Sc6Ni3Zn3BC2 (C2/m)

This crystal was modelled from Sc2FeZnC (P4/mmm) by replacing 33.3% of the C by B in an ordered pattern, then replacing Fe by Ni.

r2SCAN: meta-GGA DFT (VASP), gave the structure
PBEsol: plane-wave DFT (VASP), relaxed for itself
PET-OMat-S: machine-learned potential, relaxed for itself
N12: plane-wave DFT (VASP), at the r2SCAN geometry

Computing times, on virtual CPUs of a shared Intel Xeon server
Method | k-points | One run
r2SCAN (VASP) | 6×6×5 | 5.7 min on 16 CPUs
PBEsol (VASP) | 6×6×5 | 3 min on 8 CPUs
N12 (VASP) | 6×6×5 | 17 min on 2 CPUs
PET-OMat-S | n/a | under 1 s on 1 CPU
One run is the wall time to compute the 15-atom cell from scratch, at fixed geometry with those k-points, plus any analysis of its bands, orbitals and charges, which differs between methods.

The properties listed below are for a state with no moment on Ni. The formation energy's elemental references include diamond-cubic C. N12 is a nonseparable gradient functional of the Minnesota family, fitted to molecules and solids. The density of states is a broadened average over interpolated bands, and can be 20% or more from the value at the Fermi level itself.

Formation energy (eV/atom): r2SCAN gives −0.420, PBEsol gives −0.379, PET-OMat-S gives −0.381
Volume per atom (Å³): r2SCAN gives 15.50, PBEsol gives 15.12, PET-OMat-S gives 15.65
Density of states within 0.4 eV of E_F (states/eV per atom): r2SCAN gives 0.65, PBEsol gives 0.73, N12 gives 0.77

It has no band gap in r2SCAN, and the states at the Fermi level are mainly Sc d and Ni d.

At 0 K, PET-OMat-S finds a vibration that is very soft or unstable.

The crystal is monoclinic (C2/m). Its primitive cell in extended XYZ format, in Å:
15
Lattice="4.5774 0.0203 3.7 0.0203 4.5774 3.7 -4.5972 -4.5972 3.6996" pbc="T T T"
B 0 0 1.85
C -0.033 -0.033 5.551
C 0.033 0.033 9.249
Sc -4.557 -2.227 5.609
Sc -0.02 2.208 5.491
Sc -0.01 -2.288 5.55
Sc -2.227 -4.557 5.609
Sc 2.208 -0.02 5.491
Sc -2.288 -0.01 5.55
Ni -4.539 -4.539 3.713
Ni -0.058 -0.058 3.686
Ni 0 0 7.4
Zn -2.299 -2.299 3.7
Zn -2.241 -2.241 7.457
Zn 2.242 2.242 7.343